Relaxed structures: CdCl2

The amount of Sb in a sheet of CdCl2 was varied, by putting it in place of one Cd atom in cells of 36, 21 and 12 atoms. In each cell the atoms and the in-plane lattice relaxed.

A sheet of CdCl2, relaxed in r2SCAN (VASP):
3
Lattice="3.8495 0 0 -1.9248 3.3338 0 0 0 15.8968" pbc="T T F"
Cl 1.925 1.111 6.504
Cd 0 0 7.948
Cl 0 2.223 9.393

Sb substituting for Cd in a sheet of CdCl2, 8.33% Sb, spin-polarized, relaxed in r2SCAN (VASP):
36
Lattice="0 13.5389 0 -11.725 -6.7695 0 0 0 15.8968" pbc="T T F"
Cl -3.952 -2.281 6.512
Cl -7.789 -2.224 6.508
Cl -9.756 1.087 6.508
Cl -5.905 1.136 6.508
Cl -7.773 4.488 6.512
Cl -3.936 4.546 6.508
Cl 0 4.563 6.512
Cl -5.82 7.906 6.508
Cl -1.969 7.857 6.508
Cl -9.572 -5.527 6.57
Cl -2.153 1.243 6.57
Cl 0 11.053 6.57
Cd -5.863 -3.385 7.948
Cd -9.716 -3.289 7.948
Cd -7.817 0 7.948
Cd -4.019 0 7.948
Sb 0 0 7.948
Cd -9.716 3.289 7.948
Cd -5.863 3.385 7.948
Cd -2.009 3.48 7.948
Cd -7.706 6.769 7.948
Cd -3.908 6.769 7.948
Cd 0 6.769 7.948
Cd -2.009 10.058 7.948
Cl -2.153 -1.243 9.327
Cl 0 2.486 9.327
Cl -9.572 5.527 9.327
Cl -7.773 -4.488 9.385
Cl -9.756 -1.087 9.389
Cl -5.905 -1.136 9.389
Cl -7.789 2.224 9.389
Cl -3.952 2.281 9.385
Cl -5.82 5.633 9.389
Cl -1.969 5.682 9.389
Cl -3.936 8.993 9.389
Cl 0 8.976 9.385

Sb substituting for Cd in a sheet of CdCl2, 8.33% Sb, spin-polarized, relaxed in PBEsol (VASP):
36
Lattice="0 13.4173 0 -11.6197 -6.7086 0 0 0 15.8968" pbc="T T F"
Cl -3.913 -2.259 6.521
Cl -7.718 -2.204 6.515
Cl -9.669 1.078 6.515
Cl -5.852 1.126 6.515
Cl -7.707 4.449 6.521
Cl -3.901 4.505 6.515
Cl 0 4.518 6.521
Cl -5.768 7.835 6.515
Cl -1.95 7.786 6.515
Cl -9.49 -5.479 6.575
Cl -2.129 1.229 6.575
Cl 0 10.958 6.575
Cd -5.81 -3.354 7.948
Cd -9.629 -3.261 7.948
Cd -7.746 0 7.948
Cd -3.981 0 7.948
Sb 0 0 7.948
Cd -9.629 3.261 7.948
Cd -5.81 3.354 7.948
Cd -1.991 3.448 7.948
Cd -7.638 6.709 7.948
Cd -3.873 6.709 7.948
Cd 0 6.709 7.948
Cd -1.991 9.969 7.948
Cl -2.129 -1.229 9.321
Cl 0 2.459 9.321
Cl -9.49 5.479 9.321
Cl -7.707 -4.449 9.375
Cl -9.669 -1.078 9.382
Cl -5.852 -1.126 9.382
Cl -7.718 2.204 9.382
Cl -3.913 2.259 9.375
Cl -5.768 5.582 9.382
Cl -1.95 5.631 9.382
Cl -3.901 8.913 9.382
Cl 0 8.899 9.375

Sb substituting for Cd in a sheet of CdCl2, 14.3% Sb, spin-polarized, relaxed in r2SCAN (VASP):
21
Lattice="-1.9755 10.2651 0 -7.9021 -6.8434 0 0 0 15.8968" pbc="T T F"
Cl -7.885 -2.286 6.5
Cl -3.955 -2.264 6.5
Cl -5.939 1.129 6.5
Cl -3.951 4.562 6.53
Cl -2.145 1.28 6.583
Cl -7.697 4.639 6.583
Cl -2.012 7.768 6.583
Cd -5.86 -3.359 7.926
Cd -7.881 -0.089 7.926
Cd -4.039 0.026 7.926
Sb 0 0 7.948
Cd -5.839 3.396 7.971
Cd -1.997 3.511 7.971
Cd -4.018 6.78 7.971
Cl -7.866 -4.346 9.314
Cl -2.181 -1.217 9.314
Cl -7.733 2.141 9.314
Cl -5.927 -1.141 9.367
Cl -3.938 2.293 9.397
Cl -5.923 5.686 9.397
Cl -1.992 5.708 9.397

Sb substituting for Cd in a sheet of CdCl2, 14.3% Sb, spin-polarized, relaxed in PBEsol (VASP):
21
Lattice="-1.9569 10.1684 0 -7.8277 -6.779 0 0 0 15.8968" pbc="T T F"
Cl -7.809 -2.265 6.511
Cl -3.918 -2.241 6.511
Cl -5.885 1.117 6.511
Cl -3.914 4.519 6.529
Cl -2.125 1.26 6.587
Cl -7.631 4.599 6.587
Cl -1.986 7.698 6.587
Cd -5.805 -3.327 7.932
Cd -7.806 -0.088 7.932
Cd -4 0.025 7.932
Sb 0 0 7.948
Cd -5.784 3.364 7.965
Cd -1.978 3.477 7.965
Cd -3.979 6.717 7.965
Cl -7.799 -4.309 9.309
Cl -2.154 -1.21 9.309
Cl -7.66 2.129 9.309
Cl -5.871 -1.13 9.368
Cl -3.9 2.273 9.386
Cl -5.866 5.63 9.386
Cl -1.975 5.655 9.386

Sb substituting for Cd in a sheet of CdCl2, 25% Sb, spin-polarized, relaxed in r2SCAN (VASP):
12
Lattice="8.1393 -0.2766 0 -4.3092 6.9106 0 0 0 15.8968" pbc="T T F"
Cl 5.609 1.183 6.407
Cl 2.025 1.04 6.533
Cl -0.039 4.444 6.547
Cl 3.94 4.358 6.533
Cd 1.928 3.308 7.954
Cd -2.141 3.446 7.954
Cd -0.226 6.763 7.954
Sb -4.296 6.901 7.954
Cl 3.896 2.172 9.361
Cl -0.084 2.258 9.375
Cl 1.832 5.575 9.375
Cl -1.753 5.433 9.501

Sb substituting for Cd in a sheet of CdCl2, 25% Sb, spin-polarized, relaxed in PBEsol (VASP):
12
Lattice="8.0397 -0.256 0 -4.2415 6.8346 0 0 0 15.8968" pbc="T T F"
Cl 5.563 1.172 6.416
Cl 2.011 1.035 6.533
Cl 3.905 4.317 6.533
Cl -0.031 4.402 6.556
Cd 1.912 3.28 7.954
Cd -2.108 3.408 7.954
Cd -0.209 6.697 7.954
Sb -4.229 6.825 7.954
Cl -0.081 2.243 9.375
Cl 3.855 2.158 9.353
Cl 1.814 5.525 9.375
Cl -1.739 5.388 9.492
